Relaxed structures from a DFT study of Ir on In's site in In2O3 (Ia-3)

They can include metastable forms and reference structures, such as a clean host or a free molecule. Learned potentials proposed many of the starting structures, and made any amorphous part.

A periodic cell (In31IrO48), relaxed in r2SCAN:
80
Lattice="0 0 -10.1568 0 10.1568 0 10.1568 0 0" pbc="T T T"
In 2.512 2.862 -10.153
In 7.628 2.186 -10.139
O 3.652 1.342 -9.206
O 6.506 3.74 -9.185
O 1.434 6.414 -9.19
O 8.816 8.858 -9.234
O 9.231 1.337 -8.862
O 0.952 3.653 -8.818
O 6.051 6.521 -8.824
O 4.08 8.733 -8.816
O 1.298 9.232 -8.819
O 6.413 0.969 -8.724
O 3.729 4.105 -8.737
O 8.812 6.075 -8.735
In 5.074 2.542 -7.963
In 0.019 7.629 -7.974
In 2.862 0.006 -7.645
In 2.194 5.075 -7.617
In 7.274 5.09 -7.622
In 7.969 10.136 -7.632
In 0.005 2.513 -7.297
In 5.066 7.619 -7.278
O 1.341 0.953 -6.506
O 8.82 4.104 -6.523
O 3.735 6.046 -6.503
O 6.415 9.183 -6.51
O 4.104 1.422 -6.429
O 6.046 3.656 -6.423
O 0.972 6.507 -6.42
O 9.185 8.721 -6.417
O 8.732 1.342 -6.078
O 1.421 3.729 -6.054
O 3.635 8.821 -6.054
O 6.499 6.42 -6.049
In 5.077 0 -5.081
In 10.155 -0.001 -5.081
In 2.542 2.195 -5.083
In 7.618 2.881 -5.092
In 5.077 5.078 -5.081
In 10.155 5.079 -5.081
In 2.536 7.275 -5.069
In 7.612 7.961 -5.078
O 6.52 1.335 -4.107
O 3.655 3.736 -4.112
O 8.733 6.427 -4.108
O 1.423 8.813 -4.085
O 3.739 0.974 -3.651
O 0.969 1.435 -3.745
O 9.182 3.649 -3.743
O 6.419 4.11 -3.659
O 4.109 6.5 -3.739
O 6.05 8.735 -3.732
O 8.813 9.204 -3.656
O 1.334 6.052 -3.639
In 5.089 2.537 -2.884
In 10.149 7.643 -2.866
In 2.184 0.019 -2.53
In 2.88 5.067 -2.54
In 7.96 5.081 -2.546
In 7.293 10.15 -2.515
In 10.136 2.527 -2.189
In 5.08 7.614 -2.198
O 1.342 4.081 -1.427
O 6.426 6.051 -1.425
O 3.741 9.187 -1.438
O 8.858 0.924 -1.34
O 6.074 1.424 -1.345
O 4.103 3.636 -1.338
O 9.203 6.503 -1.345
O 0.924 8.816 -1.302
O 8.72 3.742 -0.972
O 3.648 6.416 -0.976
O 6.502 8.815 -0.955
O 1.337 1.298 -0.927
In 5.077 0 -0.003
In 5.077 5.078 -0.003
In 10.155 5.078 -0.003
In 7.642 7.293 -0.009
In 2.526 7.971 -0.023
Ir 0 10.153 -0.003

A periodic cell (In31IrO48, charge +2, atomic moments summing to 1.9 μB), relaxed in r2SCAN:
80
Lattice="0 0 -10.1568 0 10.1568 0 10.1568 0 0" pbc="T T T"
In 7.595 2.207 -10.126
In 2.54 2.894 -10.127
O 8.818 8.907 -9.303
O 3.665 1.351 -9.207
O 6.513 3.756 -9.181
O 1.408 6.496 -9.185
O 9.287 1.309 -8.875
O 1.226 9.357 -8.867
O 0.952 3.683 -8.809
O 8.801 6.098 -8.754
O 6.04 6.536 -8.831
O 4.027 8.751 -8.809
O 6.441 0.98 -8.735
O 3.73 4.124 -8.726
In 5.079 2.566 -7.951
In 10.143 7.593 -7.945
In 2.903 0.042 -7.61
In 2.202 5.091 -7.599
In 7.268 5.105 -7.612
In 7.946 10.152 -7.603
In 0.027 2.545 -7.267
In 5.05 7.616 -7.277
O 1.35 0.949 -6.495
O 8.824 4.114 -6.53
O 3.73 6.056 -6.495
O 9.184 8.734 -6.459
O 6.407 9.182 -6.519
O 4.12 1.439 -6.42
O 6.052 3.665 -6.425
O 0.972 6.513 -6.415
O 8.75 1.35 -6.098
O 6.489 6.424 -6.057
O 1.432 3.733 -6.041
O 3.626 8.83 -6.049
In -0.001 -0.001 -5.081
In 5.077 0 -5.081
In 2.559 2.206 -5.072
In 7.613 2.882 -5.105
In 5.077 5.078 -5.082
In 10.155 5.078 -5.081
In 2.541 7.274 -5.057
In 7.595 7.949 -5.089
O 6.529 1.326 -4.112
O 3.666 3.731 -4.105
O 8.721 6.423 -4.121
O 1.405 8.806 -4.063
O 0.97 1.422 -3.702
O 9.182 3.642 -3.747
O 6.424 4.1 -3.667
O 4.102 6.491 -3.738
O 6.034 8.717 -3.741
O 8.805 9.207 -3.666
O 3.747 0.974 -3.643
O 1.33 6.043 -3.632
In 5.105 2.541 -2.885
In 10.127 7.611 -2.895
In 2.208 0.004 -2.558
In 2.886 5.051 -2.551
In 7.952 5.065 -2.563
In 7.252 10.114 -2.551
In 0.011 2.563 -2.216
In 5.075 7.59 -2.21
O 6.128 1.406 -1.353
O 1.353 4.059 -1.408
O 6.424 6.032 -1.436
O 9.203 6.474 -1.353
O 3.713 9.177 -1.426
O 8.929 0.799 -1.294
O 4.113 3.621 -1.331
O 0.868 8.847 -1.286
O 8.746 3.661 -0.976
O 3.64 6.4 -0.981
O 6.489 8.806 -0.956
O 1.335 1.249 -0.857
In 5.077 0 -0.003
In 5.077 5.078 -0.003
In 10.156 5.078 -0.003
In 7.613 7.262 -0.035
In 2.56 7.949 -0.035
Ir -0.001 10.155 -0.002

A periodic cell (In31IrO48, charge +4), relaxed in r2SCAN:
80
Lattice="0 0 -10.1568 0 10.1568 0 10.1568 0 0" pbc="T T T"
In 5.084 0.006 -10.151
In 0.006 5.085 -10.151
In 5.084 5.085 -10.15
In 2.587 7.939 -10.155
Ir 0.008 0.008 -10.149
In 7.581 2.23 -10.149
In 2.568 2.92 -10.105
O 8.854 8.937 -9.358
O 3.688 1.36 -9.198
O 6.522 3.758 -9.176
O 1.415 6.509 -9.172
O 9.367 1.314 -8.921
O 0.959 3.692 -8.796
O 8.809 6.124 -8.755
O 6.046 6.54 -8.825
O 4.04 8.767 -8.798
O 1.23 9.378 -8.845
O 6.5 0.986 -8.738
O 3.741 4.135 -8.71
In 5.091 2.585 -7.934
In 0.002 7.581 -7.925
In 7.939 0.008 -7.572
In 2.919 0.052 -7.588
In 2.222 5.093 -7.573
In 7.278 5.117 -7.602
In 5.051 7.616 -7.267
In 0.05 2.569 -7.239
O 1.36 0.959 -6.469
O 8.837 4.124 -6.526
O 3.736 6.066 -6.479
O 9.184 8.751 -6.491
O 6.412 9.189 -6.511
O 4.134 1.447 -6.415
O 6.065 3.678 -6.421
O 0.98 6.521 -6.4
O 8.766 1.359 -6.112
O 6.49 6.433 -6.054
O 1.446 3.741 -6.023
O 3.631 8.837 -6.034
In 0.005 0.006 -5.073
In 5.085 0.007 -5.072
In 2.583 2.223 -5.065
In 7.616 2.89 -5.105
In 0.007 5.085 -5.072
In 5.084 5.085 -5.072
In 7.584 7.946 -5.081
In 2.554 7.279 -5.04
O 6.538 1.332 -4.111
O 3.677 3.736 -4.091
O 8.722 6.428 -4.123
O 1.402 8.809 -4.033
O 0.984 1.418 -3.653
O 9.188 3.647 -3.744
O 6.432 4.103 -3.666
O 4.103 6.491 -3.724
O 6.034 8.722 -3.73
O 8.807 9.21 -3.676
O 3.756 0.98 -3.635
O 1.332 6.046 -3.618
In 5.117 2.554 -2.878
In 10.118 7.601 -2.905
In 2.229 0.004 -2.574
In 7.946 5.077 -2.573
In 7.249 10.117 -2.556
In 2.89 5.051 -2.542
In 0.008 2.586 -2.219
In 5.078 7.584 -2.211
O 1.359 4.043 -1.391
O 6.428 6.034 -1.435
O 3.669 9.182 -1.408
O 8.938 0.793 -1.298
O 6.126 1.402 -1.348
O 4.123 3.63 -1.32
O 9.209 6.478 -1.35
O 0.804 8.857 -1.224
O 8.752 3.661 -0.974
O 3.647 6.41 -0.969
O 6.481 8.808 -0.947
O 1.317 1.232 -0.786
In 7.601 7.25 -0.04

A periodic cell (In31IrO48, charge +4, atomic moments summing to 3.7 μB), relaxed in r2SCAN:
80
Lattice="0 0 -10.1568 0 10.1568 0 10.1568 0 0" pbc="T T T"
In 7.584 2.219 -10.153
In 2.553 2.907 -10.112
O 8.853 8.921 -9.36
O 3.68 1.357 -9.204
O 6.513 3.752 -9.176
O 1.412 6.488 -9.182
O 9.354 1.304 -8.924
O 1.233 9.358 -8.855
O 0.954 3.681 -8.801
O 8.802 6.119 -8.762
O 6.041 6.532 -8.833
O 4.036 8.76 -8.807
O 6.485 0.978 -8.745
O 3.736 4.131 -8.719
In 5.088 2.569 -7.948
In 0.004 7.585 -7.939
In 2.907 0.046 -7.605
In 2.21 5.089 -7.59
In 7.279 5.112 -7.619
In 7.936 10.152 -7.588
In 0.045 2.554 -7.252
In 5.043 7.616 -7.283
O 1.357 0.955 -6.478
O 8.83 4.115 -6.535
O 3.732 6.058 -6.483
O 9.177 8.743 -6.49
O 6.404 9.173 -6.517
O 4.131 1.44 -6.422
O 6.058 3.676 -6.427
O 0.982 6.514 -6.408
O 8.759 1.353 -6.121
O 6.479 6.424 -6.061
O 1.438 3.737 -6.027
O 3.623 8.831 -6.045
In 5.077 0 -5.081
In 10.156 -0.001 -5.081
In 2.568 2.211 -5.071
In 7.615 2.876 -5.114
In 5.077 5.078 -5.081
In 10.155 5.079 -5.081
In 7.586 7.946 -5.091
In 2.539 7.28 -5.048
O 6.531 1.326 -4.117
O 3.675 3.732 -4.101
O 8.716 6.42 -4.135
O 1.395 8.804 -4.04
O 9.172 3.642 -3.754
O 0.977 1.413 -3.672
O 6.423 4.098 -3.679
O 4.096 6.48 -3.735
O 6.023 8.716 -3.74
O 8.797 9.201 -3.684
O 3.75 0.983 -3.644
O 1.324 6.042 -3.627
In 5.111 2.54 -2.879
In 10.109 7.603 -2.909
In 2.218 0.005 -2.573
In 7.944 5.068 -2.572
In 7.247 10.11 -2.557
In 2.875 5.044 -2.544
In 10.15 2.571 -2.222
In 5.067 7.587 -2.214
O 6.119 1.397 -1.355
O 1.352 4.037 -1.399
O 6.419 6.024 -1.442
O 9.2 6.475 -1.36
O 3.669 9.178 -1.416
O 8.921 0.798 -1.306
O 4.113 3.623 -1.329
O 0.8 8.852 -1.237
O 8.742 3.669 -0.98
O 3.641 6.404 -0.986
O 6.474 8.799 -0.957
O 1.302 1.235 -0.802
In 5.077 0 -0.003
Ir 10.156 0 -0.003
In 5.077 5.078 -0.003
In 10.155 5.078 -0.003
In 7.601 7.249 -0.049
In 2.571 7.937 -0.008

A periodic cell (In31IrO48, charge +1, atomic moments summing to 1 μB), relaxed in r2SCAN:
80
Lattice="0 0 -10.1568 0 10.1568 0 10.1568 0 0" pbc="T T T"
In 2.541 7.956 -10.155
In 2.532 2.881 -10.137
O 8.861 8.865 -9.286
O 3.665 1.345 -9.207
O 6.512 3.738 -9.188
O 1.433 6.416 -9.184
O 9.292 1.331 -8.914
O 0.952 3.654 -8.812
O 6.05 6.521 -8.828
O 4.082 8.74 -8.811
O 1.298 9.244 -8.816
O 6.458 0.965 -8.736
O 3.736 4.108 -8.729
O 8.81 6.096 -8.744
In 5.088 2.545 -7.96
In 0.03 7.612 -7.964
In 2.879 0.012 -7.631
In 2.203 5.075 -7.605
In 7.277 5.094 -7.623
In 7.966 10.136 -7.62
In 0.025 2.526 -7.278
In 5.062 7.613 -7.275
O 1.347 0.952 -6.493
O 8.827 4.105 -6.532
O 3.735 6.048 -6.497
O 6.414 9.181 -6.516
O 4.114 1.424 -6.429
O 6.052 3.659 -6.427
O 0.977 6.51 -6.41
O 9.182 8.732 -6.448
O 8.742 1.345 -6.106
O 6.498 6.419 -6.054
O 1.43 3.729 -6.044
O 3.633 8.821 -6.047
In 2.554 2.197 -5.076
In 7.616 2.881 -5.103
In 0 5.077 -5.082
In 5.078 5.077 -5.081
In 2.541 7.273 -5.059
In 7.603 7.956 -5.085
In 0.001 10.155 -5.082
In 5.078 10.155 -5.081
O 6.525 1.332 -4.114
O 3.66 3.734 -4.109
O 8.728 6.424 -4.119
O 1.415 8.809 -4.056
O 9.18 3.644 -3.753
O 0.975 1.422 -3.714
O 6.422 4.105 -3.666
O 4.105 6.495 -3.736
O 6.043 8.729 -3.733
O 8.81 9.202 -3.67
O 3.743 0.972 -3.645
O 1.33 6.048 -3.63
In 5.095 2.54 -2.887
In 10.132 7.628 -2.884
In 7.954 5.079 -2.559
In 2.191 0.017 -2.542
In 2.881 5.06 -2.54
In 7.279 10.141 -2.531
In 10.127 2.543 -2.2
In 5.069 7.608 -2.202
O 6.077 1.414 -1.351
O 1.347 4.059 -1.418
O 6.421 6.046 -1.435
O 9.205 6.5 -1.351
O 3.699 9.189 -1.426
O 8.859 0.91 -1.345
O 4.108 3.632 -1.335
O 0.866 8.823 -1.249
O 8.724 3.738 -0.979
O 3.644 6.416 -0.975
O 6.491 8.809 -0.955
O 1.294 1.289 -0.876
In 5.079 -0.001 -0.003
In 7.616 2.2 -0.006
In 0 5.077 -0.003
In 5.079 5.077 -0.004
In 7.625 7.273 -0.025
Ir 0 10.154 -0.002

A periodic cell (In31IrO48, charge +3, atomic moments summing to 2.8 μB), relaxed in r2SCAN:
80
Lattice="0 0 -10.1568 0 10.1568 0 10.1568 0 0" pbc="T T T"
In 2.559 2.913 -10.114
O 8.852 8.92 -9.358
O 3.677 1.354 -9.209
O 6.514 3.753 -9.184
O 1.409 6.488 -9.181
O 9.353 1.303 -8.924
O 1.235 9.354 -8.854
O 0.95 3.678 -8.805
O 8.8 6.118 -8.762
O 6.038 6.534 -8.833
O 4.038 8.759 -8.805
O 6.487 0.979 -8.748
O 3.734 4.129 -8.718
In 5.087 2.573 -7.947
In 0 7.58 -7.936
In 2.912 0.044 -7.599
In 2.21 5.088 -7.585
In 7.269 5.109 -7.613
In 7.932 10.155 -7.583
In 5.045 7.61 -7.274
In 0.044 2.562 -7.245
O 1.353 0.952 -6.48
O 8.829 4.117 -6.537
O 3.73 6.058 -6.489
O 9.177 8.747 -6.491
O 6.402 9.181 -6.518
O 4.128 1.441 -6.424
O 6.056 3.669 -6.428
O 0.974 6.516 -6.406
O 8.759 1.355 -6.12
O 6.485 6.425 -6.061
O 1.441 3.735 -6.029
O 3.621 8.83 -6.042
In -0.001 0 -5.081
In 5.077 -0.001 -5.081
In 2.573 2.211 -5.071
In 7.609 2.886 -5.112
In 5.077 5.078 -5.081
In 10.155 5.078 -5.081
In 7.581 7.944 -5.091
In 2.545 7.27 -5.049
O 6.533 1.326 -4.12
O 3.669 3.731 -4.101
O 8.714 6.421 -4.132
O 1.396 8.801 -4.041
O 9.18 3.641 -3.756
O 0.977 1.41 -3.67
O 6.425 4.098 -3.673
O 4.098 6.486 -3.734
O 6.026 8.715 -3.738
O 8.801 9.205 -3.682
O 3.752 0.975 -3.643
O 1.325 6.039 -3.625
In 5.109 2.546 -2.888
In 10.11 7.595 -2.917
In 2.222 0.001 -2.579
In 7.944 5.068 -2.577
In 7.243 10.111 -2.563
In 2.885 5.047 -2.549
In 10.154 2.576 -2.225
In 5.067 7.582 -2.215
O 6.117 1.397 -1.357
O 1.354 4.039 -1.399
O 6.42 6.027 -1.444
O 9.204 6.478 -1.357
O 3.668 9.178 -1.413
O 8.92 0.801 -1.308
O 4.116 3.622 -1.329
O 0.802 8.853 -1.238
O 8.745 3.669 -0.981
O 3.64 6.403 -0.978
O 6.477 8.802 -0.953
O 1.302 1.236 -0.804
In 5.077 0 -0.003
Ir 10.156 -0.001 -0.002
In 7.579 2.223 -0.001
In 5.077 5.078 -0.003
In 10.155 5.078 -0.003
In 7.594 7.243 -0.047
In 2.575 7.933 -0.004

A periodic cell (In31IrO48), relaxed in r2SCAN:
80
Lattice="0 0 -10.1568 0 10.1568 0 10.1568 0 0" pbc="T T T"
In 7.631 2.2 -10.154
In 0.046 0.015 -10.133
In 7.617 7.291 -10.147
In 2.559 7.976 -10.142
O 3.526 1.327 -9.172
O 6.495 3.74 -9.189
O 1.426 6.419 -9.194
O 8.774 8.824 -9.19
O 9.199 1.422 -8.81
O 0.951 3.671 -8.819
O 6.016 6.528 -8.821
O 6.42 0.984 -8.743
O 3.732 4.105 -8.738
O 8.801 6.063 -8.726
O 4.121 8.873 -8.743
O 1.446 9.188 -8.705
In 5.053 2.524 -7.973
In 0.034 7.629 -7.962
In 7.961 -0.001 -7.62
In 2.19 5.077 -7.62
In 7.262 5.077 -7.621
Ir 2.949 10.155 -7.619
In 0.035 2.524 -7.277
In 5.051 7.632 -7.269
O 1.447 0.97 -6.532
O 4.117 1.29 -6.496
O 8.802 4.092 -6.514
O 3.732 6.05 -6.502
O 6.417 9.172 -6.499
O 6.017 3.628 -6.419
O 0.95 6.482 -6.42
O 9.195 8.731 -6.429
O 8.774 1.33 -6.051
O 6.495 6.415 -6.053
O 3.518 8.83 -6.071
O 1.427 3.735 -6.046
In 2.558 2.179 -5.096
In 7.617 2.865 -5.093
In 5.076 5.08 -5.08
In 10.142 5.064 -5.082
In 2.504 7.257 -5.077
In 7.628 7.956 -5.086
In 0.047 10.139 -5.107
In 5.062 10.117 -5.076
O 6.499 1.329 -4.123
O 3.655 3.728 -4.122
O 8.727 6.416 -4.109
O 1.417 8.805 -4.083
O 0.973 1.425 -3.758
O 3.744 0.964 -3.659
O 9.174 3.646 -3.743
O 6.419 4.107 -3.663
O 4.101 6.501 -3.737
O 6.046 8.716 -3.74
O 8.819 9.191 -3.668
O 1.325 6.035 -3.65
In 5.081 2.541 -2.892
In 10.149 7.621 -2.87
In 2.193 -0.001 -2.541
In 7.283 0 -2.542
In 2.874 5.077 -2.541
In 7.954 5.077 -2.542
In 10.149 2.534 -2.212
In 5.08 7.615 -2.192
O 8.819 0.964 -1.416
O 1.325 4.118 -1.432
O 6.42 6.05 -1.421
O 3.744 9.191 -1.424
O 6.049 1.439 -1.345
O 4.101 3.652 -1.347
O 9.174 6.509 -1.34
O 0.973 8.731 -1.322
O 1.418 1.349 -0.996
O 8.728 3.741 -0.974
O 3.656 6.427 -0.961
O 6.499 8.827 -0.961
In 5.064 0.039 -0.01
In 2.505 2.898 -0.004
In 5.076 5.075 -0.005
In 10.142 5.09 0

A periodic cell (In31IrO48, charge +2), relaxed in r2SCAN:
80
Lattice="0 0 -10.1568 0 10.1568 0 10.1568 0 0" pbc="T T T"
In 2.493 2.911 -10.154
O 6.492 3.734 -9.175
O 1.413 6.46 -9.173
O 8.795 8.815 -9.185
O 3.504 1.195 -9.025
O 9.189 1.416 -8.82
O 0.955 3.68 -8.817
O 6.017 6.518 -8.844
O 6.396 0.975 -8.733
O 3.727 4.04 -8.725
O 8.793 6.047 -8.732
O 4.064 8.856 -8.737
O 1.463 9.241 -8.656
In 5.102 2.54 -7.932
In 10.131 7.587 -7.938
In 7.966 0 -7.618
In 2.194 5.079 -7.619
In 7.259 5.079 -7.618
Ir 2.875 10.155 -7.619
In 10.13 2.57 -7.298
In 5.101 7.617 -7.305
O 1.464 0.914 -6.579
O 4.063 1.301 -6.503
O 8.793 4.11 -6.504
O 3.727 6.117 -6.51
O 6.396 9.182 -6.505
O 6.017 3.638 -6.392
O 0.955 6.475 -6.419
O 9.188 8.74 -6.417
O 3.506 8.961 -6.213
O 8.796 1.341 -6.053
O 1.415 3.696 -6.064
O 6.492 6.423 -6.061
In 5.116 0.019 -5.069
In 2.553 2.204 -5.063
In 7.631 2.885 -5.073
In 5.083 5.103 -5.064
In 10.143 5.062 -5.072
In 2.491 7.246 -5.082
In 7.619 7.946 -5.071
In 10.151 10.136 -5.056
O 6.522 1.347 -4.113
O 3.66 3.749 -4.115
O 8.731 6.415 -4.109
O 1.457 8.812 -4.115
O 0.983 1.405 -3.76
O 4.085 6.538 -3.757
O 3.758 0.971 -3.679
O 9.189 3.646 -3.74
O 6.418 4.116 -3.653
O 1.327 6.038 -3.653
O 6.034 8.733 -3.75
O 8.821 9.174 -3.644
In 5.092 2.553 -2.881
In 0.001 7.61 -2.87
In 2.225 0 -2.541
In 7.283 0 -2.54
In 2.869 5.078 -2.54
In 7.962 5.078 -2.54
In 0.001 2.547 -2.211
In 5.091 7.604 -2.199
O 8.82 0.984 -1.436
O 1.327 4.118 -1.427
O 6.418 6.041 -1.427
O 3.757 9.186 -1.403
O 6.035 1.423 -1.331
O 4.084 3.619 -1.324
O 9.189 6.512 -1.341
O 0.983 8.752 -1.32
O 1.456 1.345 -0.963
O 8.732 3.742 -0.97
O 3.66 6.407 -0.965
O 6.522 8.81 -0.967
In 10.149 0.02 -0.025
In 7.619 2.212 -0.01
In 5.083 5.054 -0.016
In 10.142 5.095 -0.008
In 7.63 7.271 -0.007
In 2.554 7.951 -0.018
In 5.115 10.139 -0.013

A periodic cell (In31IrO48, charge +2, atomic moments summing to 1.9 μB), relaxed in r2SCAN:
80
Lattice="0 0 -10.1568 0 10.1568 0 10.1568 0 0" pbc="T T T"
O 6.5 3.735 -9.18
O 1.419 6.457 -9.174
O 8.802 8.819 -9.183
O 3.405 1.238 -9.05
O 9.193 1.414 -8.817
O 0.951 3.687 -8.82
O 6.019 6.515 -8.843
O 6.387 0.978 -8.737
O 3.731 4.044 -8.73
O 8.797 6.053 -8.732
O 4.108 8.869 -8.725
O 1.506 9.227 -8.669
In 5.103 2.553 -7.946
In 10.143 7.589 -7.94
In 7.965 -0.001 -7.619
In 2.195 5.078 -7.62
In 7.267 5.079 -7.62
Ir 2.919 10.156 -7.62
In 10.143 2.566 -7.299
In 5.103 7.602 -7.295
O 1.507 0.928 -6.571
O 4.106 1.287 -6.516
O 8.796 4.102 -6.508
O 3.731 6.11 -6.51
O 6.386 9.178 -6.503
O 6.019 3.64 -6.397
O 0.951 6.468 -6.42
O 9.192 8.741 -6.422
O 3.406 8.915 -6.191
O 8.803 1.336 -6.056
O 1.419 3.698 -6.065
O 6.5 6.421 -6.058
In 5.115 0.001 -5.066
In 2.558 2.205 -5.065
In 7.631 2.88 -5.078
In 5.087 5.103 -5.063
In 10.139 5.057 -5.074
In 2.48 7.237 -5.072
In 7.627 7.945 -5.071
In 0.008 10.135 -5.065
O 6.519 1.342 -4.117
O 3.664 3.743 -4.12
O 8.732 6.414 -4.109
O 1.439 8.807 -4.099
O 0.985 1.411 -3.768
O 4.084 6.531 -3.751
O 3.757 0.955 -3.692
O 9.184 3.643 -3.743
O 6.42 4.113 -3.656
O 6.034 8.725 -3.749
O 8.817 9.178 -3.652
O 1.32 6.031 -3.65
In 5.092 2.551 -2.887
In 10.152 7.612 -2.866
In 2.213 -0.001 -2.542
In 7.285 -0.001 -2.542
In 2.87 5.078 -2.542
In 7.961 5.078 -2.542
In 10.152 2.543 -2.217
In 5.092 7.604 -2.196
O 8.817 0.977 -1.431
O 1.321 4.124 -1.434
O 6.42 6.043 -1.427
O 3.757 9.2 -1.392
O 6.034 1.429 -1.334
O 4.084 3.625 -1.332
O 9.184 6.513 -1.34
O 0.985 8.743 -1.315
O 1.439 1.347 -0.983
O 8.732 3.742 -0.975
O 3.664 6.413 -0.964
O 6.519 8.813 -0.966
In 0.008 0.02 -0.018
In 7.627 2.211 -0.012
In 2.48 2.919 -0.012
In 5.087 5.053 -0.02
In 10.139 5.098 -0.01
In 7.631 7.275 -0.005
In 2.558 7.949 -0.017
In 5.115 10.154 -0.018

A periodic cell (In31IrO48, charge +4, atomic moments summing to 1.8 μB), relaxed in r2SCAN:
80
Lattice="0 0 -10.1568 0 10.1568 0 10.1568 0 0" pbc="T T T"
O 6.506 3.737 -9.176
O 1.421 6.507 -9.154
O 8.816 8.812 -9.174
O 3.375 1.171 -9.007
O 6.022 6.515 -8.858
O 9.177 1.411 -8.831
O 0.957 3.712 -8.825
O 6.362 0.977 -8.732
O 3.731 4.007 -8.726
O 8.797 6.041 -8.737
O 4.069 8.89 -8.695
O 1.49 9.274 -8.602
In 5.137 2.572 -7.93
In 10.093 7.554 -7.906
Ir 2.874 0 -7.62
In 7.961 0 -7.62
In 2.209 5.078 -7.62
In 7.269 5.078 -7.62
In 10.093 2.602 -7.333
In 5.133 7.585 -7.312
O 1.488 0.882 -6.637
O 4.066 1.267 -6.548
O 8.796 4.114 -6.503
O 3.731 6.148 -6.512
O 6.362 9.18 -6.508
O 6.021 3.641 -6.382
O 0.957 6.442 -6.415
O 9.175 8.743 -6.408
O 3.376 8.984 -6.235
O 8.817 1.342 -6.065
O 1.422 3.649 -6.083
O 6.505 6.419 -6.064
In 5.151 0.027 -5.055
In 7.64 2.887 -5.069
In 10.138 5.048 -5.065
In 5.101 5.112 -5.052
In 2.474 7.212 -5.058
In 7.619 7.93 -5.055
In 2.556 2.226 -5.03
In 10.117 10.134 -5.026
O 6.533 1.349 -4.114
O 3.672 3.752 -4.118
O 8.74 6.409 -4.109
O 1.461 8.814 -4.123
O 0.995 1.399 -3.769
O 4.083 6.539 -3.754
O 6.033 8.732 -3.751
O 3.762 0.96 -3.715
O 9.196 3.638 -3.745
O 6.427 4.116 -3.653
O 1.324 6.027 -3.647
O 8.82 9.16 -3.63
In 5.11 2.563 -2.882
In 10.155 7.6 -2.865
In 2.233 -0.001 -2.541
In 7.286 -0.001 -2.542
In 2.88 5.078 -2.541
In 7.968 5.077 -2.542
In 10.156 2.555 -2.218
In 5.109 7.592 -2.201
O 8.82 0.994 -1.454
O 1.324 4.129 -1.436
O 6.427 6.039 -1.431
O 3.762 9.195 -1.37
O 6.035 1.422 -1.333
O 4.085 3.616 -1.329
O 9.196 6.517 -1.338
O 0.993 8.756 -1.313
O 1.462 1.342 -0.957
O 8.741 3.747 -0.976
O 3.673 6.402 -0.965
O 6.533 8.806 -0.969
In 10.116 0.021 -0.057
In 2.558 7.928 -0.052
In 7.62 2.226 -0.027
In 2.475 2.945 -0.026
In 5.103 5.043 -0.031
In 10.138 5.107 -0.017
In 7.64 7.268 -0.014
In 5.152 10.128 -0.029

A periodic cell (In31IrO48, charge +1, atomic moments summing to 1 μB), relaxed in r2SCAN:
80
Lattice="0 0 -10.1568 0 10.1568 0 10.1568 0 0" pbc="T T T"
O 6.491 3.734 -9.187
O 1.417 6.437 -9.188
O 8.783 8.816 -9.192
O 3.508 1.264 -9.107
O 9.191 1.416 -8.818
O 0.95 3.671 -8.822
O 6.011 6.522 -8.836
O 6.404 0.976 -8.742
O 3.727 4.071 -8.736
O 8.795 6.052 -8.734
O 4.084 8.862 -8.744
O 1.454 9.209 -8.689
In 5.075 2.531 -7.96
In 0.002 7.605 -7.956
In 2.188 5.075 -7.624
In 7.258 5.075 -7.624
Ir 2.907 10.153 -7.623
In 7.961 10.153 -7.624
In 0.001 2.545 -7.29
In 5.073 7.62 -7.288
O 1.456 0.943 -6.558
O 4.086 1.288 -6.506
O 8.794 4.099 -6.513
O 3.727 6.078 -6.511
O 6.403 9.174 -6.506
O 6.011 3.628 -6.41
O 0.951 6.478 -6.425
O 9.191 8.733 -6.429
O 8.783 1.332 -6.055
O 1.417 3.714 -6.059
O 6.49 6.415 -6.061
O 3.507 8.886 -6.141
In 2.55 2.19 -5.082
In 7.621 2.872 -5.087
In 5.076 5.089 -5.076
In 10.139 5.061 -5.082
In 2.497 7.254 -5.088
In 7.622 7.949 -5.083
In 0.017 10.134 -5.086
In 5.084 10.137 -5.075
O 6.504 1.333 -4.125
O 3.654 3.735 -4.123
O 8.725 6.412 -4.114
O 1.431 8.804 -4.102
O 0.974 1.412 -3.765
O 4.088 6.519 -3.752
O 3.746 0.963 -3.675
O 9.179 3.643 -3.745
O 6.415 4.108 -3.662
O 1.323 6.035 -3.658
O 6.037 8.72 -3.748
O 8.815 9.18 -3.661
In 5.082 2.543 -2.892
In 10.15 7.612 -2.875
In 2.867 5.075 -2.545
In 7.956 5.074 -2.545
In 2.202 10.153 -2.546
In 7.279 10.153 -2.545
In 10.15 2.537 -2.215
In 5.082 7.606 -2.198
O 8.815 0.969 -1.429
O 1.323 4.114 -1.433
O 6.416 6.042 -1.428
O 3.746 9.187 -1.416
O 6.038 1.429 -1.343
O 4.087 3.63 -1.339
O 9.179 6.507 -1.345
O 0.974 8.737 -1.325
O 1.432 1.344 -0.987
O 8.727 3.738 -0.976
O 3.655 6.414 -0.968
O 6.504 8.816 -0.965
In 0.017 0.015 -0.004
In 5.083 0.012 -0.017
In 7.623 2.202 -0.008
In 2.497 2.896 -0.003
In 5.076 5.061 -0.015
In 10.14 5.088 -0.009
In 7.62 7.278 -0.003
In 2.551 7.958 -0.009
